Relaxed structures: Cs2AuCl

In Cs2AuCl, every Cs atom was replaced by Li, Na or Rb. Each began in the structure of Cs2AuCl, and the atoms and the lattice relaxed within its symmetry.

Cs2AuCl (Fm-3m), relaxed in PBEsol (Quantum ESPRESSO):
{"group": "Fm-3m", "cell": {"a": 8.249}, "sites": [["Au", "4a", 0, 0, 0], ["Cl", "4b", 0, 0, 0.5], ["Cs", "8c", 0.25, 0.25, 0.25]]}

Cs2AuCl (Fm-3m), relaxed in r2SCAN (VASP):
{"group": "Fm-3m", "cell": {"a": 8.449}, "sites": [["Au", "4a", 0, 0, 0], ["Cl", "4b", 0, 0, 0.5], ["Cs", "8c", 0.25, 0.25, 0.25]]}

Cs2AuCl (Fm-3m), relaxed in LDA (GPAW):
{"group": "Fm-3m", "cell": {"a": 8.055}, "sites": [["Au", "4a", 0, 0, 0], ["Cl", "4b", 0, 0, 0.5], ["Cs", "8c", 0.25, 0.25, 0.25]]}

Cs2AuCl (Fm-3m), relaxed in rSCAN (GPAW):
{"group": "Fm-3m", "cell": {"a": 8.441}, "sites": [["Au", "4a", 0, 0, 0], ["Cl", "4b", 0, 0, 0.5], ["Cs", "8c", 0.25, 0.25, 0.25]]}

Cs2AuCl (Fm-3m), relaxed in HSEsol (VASP):
{"group": "Fm-3m", "cell": {"a": 8.33}, "sites": [["Au", "4a", 0, 0, 0], ["Cl", "4b", 0, 0, 0.5], ["Cs", "8c", 0.25, 0.25, 0.25]]}

Li2AuCl (Fm-3m), unstable to distortion according to a learned potential, relaxed in PBEsol (Quantum ESPRESSO):
{"group": "Fm-3m", "cell": {"a": 6.532}, "sites": [["Au", "4a", 0, 0, 0], ["Cl", "4b", 0, 0, 0.5], ["Li", "8c", 0.25, 0.25, 0.25]]}

Li2AuCl (Fm-3m), unstable to distortion according to a learned potential, relaxed in r2SCAN (VASP):
{"group": "Fm-3m", "cell": {"a": 6.617}, "sites": [["Au", "4a", 0, 0, 0], ["Cl", "4b", 0, 0, 0.5], ["Li", "8c", 0.25, 0.25, 0.25]]}

Li2AuCl (Fm-3m), unstable to distortion according to a learned potential, relaxed in LDA (GPAW):
{"group": "Fm-3m", "cell": {"a": 6.431}, "sites": [["Au", "4a", 0, 0, 0], ["Cl", "4b", 0, 0, 0.5], ["Li", "8c", 0.25, 0.25, 0.25]]}

Li2AuCl (Fm-3m), unstable to distortion according to a learned potential, relaxed in rSCAN (GPAW):
{"group": "Fm-3m", "cell": {"a": 6.659}, "sites": [["Au", "4a", 0, 0, 0], ["Cl", "4b", 0, 0, 0.5], ["Li", "8c", 0.25, 0.25, 0.25]]}

Li2AuCl (Fm-3m), unstable to distortion according to a learned potential, relaxed in HSEsol (VASP):
{"group": "Fm-3m", "cell": {"a": 6.559}, "sites": [["Au", "4a", 0, 0, 0], ["Cl", "4b", 0, 0, 0.5], ["Li", "8c", 0.25, 0.25, 0.25]]}

Na2AuCl (Fm-3m), unstable to distortion according to a learned potential, relaxed in PBEsol (Quantum ESPRESSO):
{"group": "Fm-3m", "cell": {"a": 7.088}, "sites": [["Au", "4a", 0, 0, 0], ["Cl", "4b", 0, 0, 0.5], ["Na", "8c", 0.25, 0.25, 0.25]]}

Na2AuCl (Fm-3m), unstable to distortion according to a learned potential, relaxed in r2SCAN (VASP):
{"group": "Fm-3m", "cell": {"a": 7.104}, "sites": [["Au", "4a", 0, 0, 0], ["Cl", "4b", 0, 0, 0.5], ["Na", "8c", 0.25, 0.25, 0.25]]}

Na2AuCl (Fm-3m), unstable to distortion according to a learned potential, relaxed in LDA (GPAW):
{"group": "Fm-3m", "cell": {"a": 6.91}, "sites": [["Au", "4a", 0, 0, 0], ["Cl", "4b", 0, 0, 0.5], ["Na", "8c", 0.25, 0.25, 0.25]]}

Na2AuCl (Fm-3m), unstable to distortion according to a learned potential, relaxed in rSCAN (GPAW):
{"group": "Fm-3m", "cell": {"a": 7.129}, "sites": [["Au", "4a", 0, 0, 0], ["Cl", "4b", 0, 0, 0.5], ["Na", "8c", 0.25, 0.25, 0.25]]}

Na2AuCl (Fm-3m), unstable to distortion according to a learned potential, relaxed in HSEsol (VASP):
{"group": "Fm-3m", "cell": {"a": 7.107}, "sites": [["Au", "4a", 0, 0, 0], ["Cl", "4b", 0, 0, 0.5], ["Na", "8c", 0.25, 0.25, 0.25]]}

Rb2AuCl (Fm-3m), relaxed in PBEsol (Quantum ESPRESSO):
{"group": "Fm-3m", "cell": {"a": 7.971}, "sites": [["Au", "4a", 0, 0, 0], ["Cl", "4b", 0, 0, 0.5], ["Rb", "8c", 0.25, 0.25, 0.25]]}

Rb2AuCl (Fm-3m), relaxed in r2SCAN (VASP):
{"group": "Fm-3m", "cell": {"a": 8.086}, "sites": [["Au", "4a", 0, 0, 0], ["Cl", "4b", 0, 0, 0.5], ["Rb", "8c", 0.25, 0.25, 0.25]]}

Rb2AuCl (Fm-3m), relaxed in LDA (GPAW):
{"group": "Fm-3m", "cell": {"a": 7.746}, "sites": [["Au", "4a", 0, 0, 0], ["Cl", "4b", 0, 0, 0.5], ["Rb", "8c", 0.25, 0.25, 0.25]]}

Rb2AuCl (Fm-3m), relaxed in rSCAN (GPAW):
{"group": "Fm-3m", "cell": {"a": 8.075}, "sites": [["Au", "4a", 0, 0, 0], ["Cl", "4b", 0, 0, 0.5], ["Rb", "8c", 0.25, 0.25, 0.25]]}

Rb2AuCl (Fm-3m), relaxed in HSEsol (VASP):
{"group": "Fm-3m", "cell": {"a": 8.022}, "sites": [["Au", "4a", 0, 0, 0], ["Cl", "4b", 0, 0, 0.5], ["Rb", "8c", 0.25, 0.25, 0.25]]}

Rb2AuCl (Fm-3m), held on the lattice of Cs2AuCl, relaxed in HSE06 (VASP):
{"group": "Fm-3m", "cell": {"a": 8.592}, "sites": [["Au", "4a", 0, 0, 0], ["Cl", "4b", 0, 0, 0.5], ["Rb", "8c", 0.25, 0.25, 0.25]]}

Rb2AuCl (Fm-3m), held on the lattice of Cs2AuCl, relaxed in PBEsol (Quantum ESPRESSO):
{"group": "Fm-3m", "cell": {"a": 8.249}, "sites": [["Au", "4a", 0, 0, 0], ["Cl", "4b", 0, 0, 0.5], ["Rb", "8c", 0.25, 0.25, 0.25]]}

Rb2AuCl (Fm-3m), held on the lattice of Cs2AuCl, relaxed in r2SCAN (VASP):
{"group": "Fm-3m", "cell": {"a": 8.449}, "sites": [["Au", "4a", 0, 0, 0], ["Cl", "4b", 0, 0, 0.5], ["Rb", "8c", 0.25, 0.25, 0.25]]}

Rb2AuCl (Fm-3m), held on the lattice of Cs2AuCl, relaxed in LDA (GPAW):
{"group": "Fm-3m", "cell": {"a": 8.055}, "sites": [["Au", "4a", 0, 0, 0], ["Cl", "4b", 0, 0, 0.5], ["Rb", "8c", 0.25, 0.25, 0.25]]}

Rb2AuCl (Fm-3m), held on the lattice of Cs2AuCl, relaxed in rSCAN (GPAW):
{"group": "Fm-3m", "cell": {"a": 8.441}, "sites": [["Au", "4a", 0, 0, 0], ["Cl", "4b", 0, 0, 0.5], ["Rb", "8c", 0.25, 0.25, 0.25]]}

Rb2AuCl (Fm-3m), held on the lattice of Cs2AuCl, relaxed in HSEsol (VASP):
{"group": "Fm-3m", "cell": {"a": 8.331}, "sites": [["Au", "4a", 0, 0, 0], ["Cl", "4b", 0, 0, 0.5], ["Rb", "8c", 0.25, 0.25, 0.25]]}
